Relaxed structures: GeS

Biaxial strain was applied to GeS in the (0001) plane. Positive strain is tensile. The atoms and the rest of the lattice relaxed, so that the only stress is the imposed one.

GeS (R3m), -1% biaxial strain in the (0001) plane, relaxed in rev-vdW-DF2 (VASP):
{"group": "R3m", "cell": {"a": 3.76, "c": 9.953}, "sites": [["Ge", "3a", 0, 0, 0.9937], ["S", "3a", 0, 0, 0.5273]]}

GeS (R3m), -2% biaxial strain in the (0001) plane, relaxed in rev-vdW-DF2 (VASP):
{"group": "R3m", "cell": {"a": 3.722, "c": 10.098}, "sites": [["Ge", "3a", 0, 0, 0.9931], ["S", "3a", 0, 0, 0.5279]]}

GeS (R3m), -3% biaxial strain in the (0001) plane, relaxed in rev-vdW-DF2 (VASP):
{"group": "R3m", "cell": {"a": 3.684, "c": 10.274}, "sites": [["Ge", "3a", 0, 0, 0.0078], ["S", "3a", 0, 0, 0.4712]]}

GeS (R3m), -3% biaxial strain in the (0001) plane, other dimensions held, relaxed in rev-vdW-DF2 (VASP):
{"group": "R3m", "cell": {"a": 3.684, "c": 9.821}, "sites": [["Ge", "3a", 0, 0, 0.0037], ["S", "3a", 0, 0, 0.4753]]}
